BaPb3Se4 (Pm-3m)

BaPb3Se4 was built from BaSe (Fm-3m) by replacing 75% of the Ba by Pb in an ordered pattern.

Quantum ESPRESSO relaxed the cell in PBEsol, with GBRV 1.5 ultrasoft PBEsol pseudopotentials, cutoffs of 40 Ry for the orbitals and 320 Ry for the density, and Gaussian smearing of 0.02 eV. That geometry also served for the hybrid HSE06@PBE (GPAW). A copy was also relaxed with the machine-learned potential PET-OMAD-S.

Computing times, on virtual CPUs of a shared server
Method | k-points | One run
PBEsol (Quantum ESPRESSO) | 4×4×4 | 2.6 min on 1 CPU
HSE06@PBE (GPAW) | 2×2×2 | not given
PET-OMAD-S | n/a | under 1 s on 1 CPU
One run is the wall time to compute the 8-atom cell from scratch, at fixed geometry with those k-points, plus any analysis of its bands, orbitals and charges, which differs between methods.

Spin-orbit coupling is left out of the properties listed below, though the crystal holds Pb.

The crystal is cubic (Pm-3m). Its primitive cell in extended XYZ format, in Å:
8
Lattice="-6.228 0 0 0 0 6.228 0 6.228 0" pbc="T T T"
Se -3.114 3.114 3.114
Se -3.114 0 0
Se 0 0 3.114
Se 0 3.114 0
Pb 0 0 0
Pb 0 3.114 3.114
Pb -3.114 0 3.114
Ba -3.114 3.114 0

Ba has 6 Se at 3.11 Å; Pb has 6 Se at 3.11 Å.

At 0 K, PBEsol finds a vibration that is very soft or unstable. Its PBEsol energy of mixing from BaSe and PbSe in the Fm-3m structure is +27 meV/atom.

Band gap (eV): PBEsol gives 0.45, HSE06@PBE gives 0.91
Formation energy (eV/atom): PBEsol gives −0.887, PET-OMAD-S gives −0.888
Volume per atom (Å³): PBEsol gives 30.20, PET-OMAD-S gives 30.30
Bulk modulus (GPa): PBEsol gives 49, PET-OMAD-S gives 46
Harmonic-mean electron mass (m_e): PBEsol gives 0.123
Harmonic-mean hole mass (m_e): PBEsol gives 0.14

In PBEsol the gap is direct in this ordered cell; the valence edge is mainly Se p and Pb s; the conduction edge is mainly Pb p and Se s.